Relaxed structures: MgZnO2

One point defect at a time was put into MgZnO2: O vacancy (site 2 of 8); Mg vacancy (site 3 of 4). The perfect cell has 48 atoms. Its lattice was held, and the atoms relaxed.

MgZnO2 (P3m1), relaxed in LDA (VASP):
{"group": "P3m1", "cell": {"a": 3.23, "c": 20.305}, "sites": [["Mg", "1a", 0, 0, 0.1268], ["Mg", "1c", "2/3", "1/3", 0.252], ["Mg", "1c", "2/3", "1/3", 0.5014], ["Mg", "1c", "2/3", "1/3", 0.7512], ["O", "1a", 0, 0, 0.0299], ["O", "1a", 0, 0, 0.2786], ["O", "1a", 0, 0, 0.5284], ["O", "1a", 0, 0, 0.7782], ["O", "1c", "2/3", "1/3", 0.1554], ["O", "1c", "2/3", "1/3", 0.4045], ["O", "1c", "2/3", "1/3", 0.6543], ["O", "1c", "2/3", "1/3", 0.9036], ["Zn", "1a", 0, 0, 0.375], ["Zn", "1a", 0, 0, 0.6248], ["Zn", "1a", 0, 0, 0.8748], ["Zn", "1c", "2/3", "1/3", 0.0005]]}

A neutral O vacancy (site 2 of 8) in MgZnO2 (P3m1), 48-atom cell, relaxed in LDA (VASP):
{"group": "P31m", "cell": {"a": 5.594, "c": 20.305}, "sites": [["Mg", "1a", 0, 0, 0.249], ["Mg", "1a", 0, 0, 0.4965], ["Mg", "1a", 0, 0, 0.7494], ["Mg", "2b", "1/3", "2/3", 0.2419], ["Mg", "2b", "1/3", "2/3", 0.4979], ["Mg", "2b", "1/3", "2/3", 0.7507], ["Mg", "3c", 0, 0.3297, 0.8773], ["O", "1a", 0, 0, 0.3452], ["O", "1a", 0, 0, 0.5945], ["O", "1a", 0, 0, 0.846], ["O", "2b", "1/3", "2/3", 0.0989], ["O", "2b", "1/3", "2/3", 0.3402], ["O", "2b", "1/3", "2/3", 0.5952], ["O", "2b", "1/3", "2/3", 0.8484], ["O", "3c", 0, 0.3239, 0.9748], ["O", "3c", 0, 0.3264, 0.2169], ["O", "3c", 0, 0.3341, 0.7225], ["O", "3c", 0, 0.3349, 0.4694], ["Zn", "1a", 0, 0, 0.0164], ["Zn", "2b", "1/3", "2/3", 0.0017], ["Zn", "3c", 0, 0.3, 0.1205], ["Zn", "3c", 0, 0.3332, 0.6256], ["Zn", "3c", 0, 0.3373, 0.3725]]}

A neutral Mg vacancy (site 3 of 4) in MgZnO2 (P3m1), 48-atom cell, spin-polarized, relaxed in LDA (VASP):
{"group": "P31m", "cell": {"a": 5.594, "c": 20.305}, "sites": [["Mg", "2b", "1/3", "2/3", 0.8784], ["Mg", "3c", 0, 0.6663, 0.7477], ["Mg", "3c", 0, 0.667, 0.4966], ["Mg", "3c", 0, 0.6676, 0.2486], ["O", "1a", 0, 0, 0.2214], ["O", "1a", 0, 0, 0.47], ["O", "1a", 0, 0, 0.7197], ["O", "1a", 0, 0, 0.9827], ["O", "2b", "1/3", "2/3", 0.2228], ["O", "2b", "1/3", "2/3", 0.4702], ["O", "2b", "1/3", "2/3", 0.7174], ["O", "2b", "1/3", "2/3", 0.9752], ["O", "3c", 0, 0.6144, 0.8413], ["O", "3c", 0, 0.6637, 0.0988], ["O", "3c", 0, 0.6668, 0.3451], ["O", "3c", 0, 0.6678, 0.5931], ["Zn", "1a", 0, 0, 0.1245], ["Zn", "1a", 0, 0, 0.3742], ["Zn", "1a", 0, 0, 0.6245], ["Zn", "2b", "1/3", "2/3", 0.1267], ["Zn", "2b", "1/3", "2/3", 0.3741], ["Zn", "2b", "1/3", "2/3", 0.623], ["Zn", "3c", 0, 0.6694, 0.0009]]}
